Relaxed structures: WO3

The amount of Ta in WO3 was varied, by putting it in place of one W atom in cells of 32 and 16 atoms. In each cell the atoms and the lattice relaxed.

Ta substituting for W in WO3 (P4/nmm), 12.5% Ta, relaxed in PBE (VASP):
{"group": "I4mm", "cell": {"a": 10.791, "c": 7.945}, "sites": [["O", "2a", 0, 0, 0.4858], ["O", "2a", 0, 0, 0.9971], ["O", "4b", 0, 0.5, 0.4982], ["O", "8c", 0.1253, 0.1253, 0.2461], ["O", "8c", 0.1283, 0.1283, 0.7499], ["O", "8c", 0.2491, 0.2491, 0.5043], ["O", "16e", 0.1239, 0.3747, 0.2517], ["Ta", "2a", 0, 0, 0.7172], ["W", "2a", 0, 0, 0.2222], ["W", "4b", 0, 0.5, 0.2211], ["W", "8c", 0.2497, 0.2497, 0.7811]]}
